Relaxed structures: MgCd3S4

A uniaxial stress strained MgCd3S4 along [0001]. Positive strain is tensile. Indices refer to the conventional cell of the ordered crystal (R3m). On the cubic axes of the simpler crystal in which Mg and Cd aren't told apart, [0001] is of the type <111>. The atoms and the rest of the lattice relaxed, so that the only stress is the imposed one.

MgCd3S4 (R3m), +0.8% uniaxial strain along [0001], relaxed in PBEsol (VASP):
{"group": "R3m", "cell": {"a": 4.085, "c": 40.346}, "sites": [["Cd", "3a", 0, 0, 0.2518], ["Cd", "3a", 0, 0, 0.5003], ["Cd", "3a", 0, 0, 0.749], ["Mg", "3a", 0, 0, 0.9996], ["S", "3a", 0, 0, 0.0603], ["S", "3a", 0, 0, 0.3145], ["S", "3a", 0, 0, 0.5629], ["S", "3a", 0, 0, 0.8116]]}

MgCd3S4 (R3m), +1.6% uniaxial strain along [0001], relaxed in PBEsol (VASP):
{"group": "R3m", "cell": {"a": 4.075, "c": 40.667}, "sites": [["Cd", "3a", 0, 0, 0.2519], ["Cd", "3a", 0, 0, 0.5004], ["Cd", "3a", 0, 0, 0.7492], ["Mg", "3a", 0, 0, 0.9997], ["S", "3a", 0, 0, 0.0601], ["S", "3a", 0, 0, 0.3143], ["S", "3a", 0, 0, 0.5628], ["S", "3a", 0, 0, 0.8115]]}

MgCd3S4 (R3m), +2.4% uniaxial strain along [0001], relaxed in PBEsol (VASP):
{"group": "R3m", "cell": {"a": 4.066, "c": 40.987}, "sites": [["Cd", "3a", 0, 0, 0.2506], ["Cd", "3a", 0, 0, 0.4994], ["Cd", "3a", 0, 0, 0.748], ["Mg", "3a", 0, 0, 0.0001], ["S", "3a", 0, 0, 0.1887], ["S", "3a", 0, 0, 0.4374], ["S", "3a", 0, 0, 0.6859], ["S", "3a", 0, 0, 0.94]]}

MgCd3S4 (R3m), +2.4% uniaxial strain along [0001], other dimensions held, relaxed in PBEsol (VASP):
{"group": "R3m", "cell": {"a": 4.095, "c": 40.987}, "sites": [["Cd", "3a", 0, 0, 0.2519], ["Cd", "3a", 0, 0, 0.5005], ["Cd", "3a", 0, 0, 0.7493], ["Mg", "3a", 0, 0, 0.9998], ["S", "3a", 0, 0, 0.0602], ["S", "3a", 0, 0, 0.3142], ["S", "3a", 0, 0, 0.5627], ["S", "3a", 0, 0, 0.8115]]}
